Relaxed structures: Ta2NbSi6

Biaxial strain was applied to Ta2NbSi6 in the (001) plane. Positive strain is tensile. Indices refer to the conventional cell of the ordered crystal (C222). On the hexagonal axes of the simpler crystal in which Nb and Ta aren't told apart, (001) is of the type {0001}. The atoms and the rest of the lattice relaxed, so that the only stress is the imposed one.

Ta2NbSi6 (C222), -2% biaxial strain in the (001) plane, relaxed in r2SCAN (VASP):
{"group": "C222", "cell": {"a": 4.69, "b": 8.123, "c": 6.61}, "sites": [["Nb", "2c", 0, 0.5, 0.5], ["Si", "4h", 0, 0.1592, 0.5], ["Si", "8l", 0.2389, 0.0791, 0.8328], ["Ta", "4k", 0.25, 0.25, 0.1655]]}

Ta2NbSi6 (C222), -2% biaxial strain in the (001) plane, relaxed in PBE (VASP):
{"group": "C222", "cell": {"a": 4.711, "b": 8.163, "c": 6.648}, "sites": [["Nb", "2c", 0, 0.5, 0.5], ["Si", "4h", 0, 0.1597, 0.5], ["Si", "8l", 0.2398, 0.0793, 0.8327], ["Ta", "4k", 0.25, 0.25, 0.1655]]}

Ta2NbSi6 (C222), -1% biaxial strain in the (001) plane, relaxed in r2SCAN (VASP):
{"group": "C222", "cell": {"a": 4.738, "b": 8.206, "c": 6.585}, "sites": [["Nb", "2c", 0, 0.5, 0.5], ["Si", "4h", 0, 0.1589, 0.5], ["Si", "8l", 0.2383, 0.0789, 0.8329], ["Ta", "4k", 0.25, 0.25, 0.1656]]}

Ta2NbSi6 (C222), +1% biaxial strain in the (001) plane, relaxed in r2SCAN (VASP):
{"group": "C222", "cell": {"a": 4.833, "b": 8.372, "c": 6.54}, "sites": [["Nb", "2c", 0, 0.5, 0.5], ["Si", "4h", 0, 0.1582, 0.5], ["Si", "8l", 0.2373, 0.0786, 0.833], ["Ta", "4k", 0.25, 0.25, 0.1656]]}

Ta2NbSi6 (C222), +1% biaxial strain in the (001) plane, relaxed in PBE (VASP):
{"group": "C222", "cell": {"a": 4.855, "b": 8.413, "c": 6.577}, "sites": [["Nb", "2c", 0, 0.5, 0.5], ["Si", "4h", 0, 0.1589, 0.5], ["Si", "8l", 0.2385, 0.0788, 0.8328], ["Ta", "4k", 0.25, 0.25, 0.1655]]}

Ta2NbSi6 (C222), +2% biaxial strain in the (001) plane, relaxed in r2SCAN (VASP):
{"group": "C222", "cell": {"a": 4.881, "b": 8.455, "c": 6.519}, "sites": [["Nb", "2c", 0, 0.5, 0.5], ["Si", "4h", 0, 0.1578, 0.5], ["Si", "8l", 0.2368, 0.0784, 0.833], ["Ta", "4k", 0.25, 0.25, 0.1656]]}

Ta2NbSi6 (C222), +2% biaxial strain in the (001) plane, relaxed in PBE (VASP):
{"group": "C222", "cell": {"a": 4.903, "b": 8.496, "c": 6.555}, "sites": [["Nb", "2c", 0, 0.5, 0.5], ["Si", "4h", 0, 0.1586, 0.5], ["Si", "8l", 0.2381, 0.0787, 0.8329], ["Ta", "4k", 0.25, 0.25, 0.1655]]}

Ta2NbSi6 (C222), +2% biaxial strain in the (001) plane, other dimensions held, relaxed in r2SCAN (VASP):
{"group": "C222", "cell": {"a": 4.881, "b": 8.455, "c": 6.563}, "sites": [["Nb", "2c", 0, 0.5, 0.5], ["Si", "4h", 0, 0.158, 0.5], ["Si", "8l", 0.237, 0.0785, 0.833], ["Ta", "4k", 0.25, 0.25, 0.1655]]}

Ta2NbSi6 (C222), +2% biaxial strain in the (001) plane, other dimensions held, relaxed in PBE (VASP):
{"group": "C222", "cell": {"a": 4.903, "b": 8.496, "c": 6.599}, "sites": [["Nb", "2c", 0, 0.5, 0.5], ["Si", "4h", 0, 0.1588, 0.5], ["Si", "8l", 0.2384, 0.0788, 0.8329], ["Ta", "4k", 0.25, 0.25, 0.1655]]}
